Relaxed structures: Ga4SeS3

In Ga4SeS3, every Ga atom was replaced by Al or In. Each began in the structure of Ga4SeS3, and the atoms and the lattice relaxed within its symmetry.

In4SeS3 (P3m1), relaxed in PBE+D3(BJ) (Quantum ESPRESSO):
{"group": "P3m1", "cell": {"a": 3.914, "c": 16.292}, "sites": [["In", "1a", 0, 0, 0.1616], ["In", "1a", 0, 0, 0.3332], ["In", "1c", "2/3", "1/3", 0.6697], ["In", "1c", "2/3", "1/3", 0.841], ["S", "1a", 0, 0, 0.9123], ["S", "1c", "2/3", "1/3", 0.0906], ["S", "1c", "2/3", "1/3", 0.4047], ["Se", "1a", 0, 0, 0.587]]}
